Relaxed structures: SrFBr

In SrFBr, every Sr atom was replaced by Ba or Pb. Each began in the structure of SrFBr, and the atoms and the lattice relaxed within its symmetry.

BaFBr (P4/nmm), held on the lattice of SrFBr, relaxed in PBEsol (VASP):
{"group": "P4/nmm", "origin": 2, "cell": {"a": 4.184, "c": 7.29}, "sites": [["Ba", "2c", 0.25, 0.25, 0.7983], ["Br", "2c", 0.25, 0.25, 0.3611], ["F", "2a", 0.25, 0.75, 0]]}
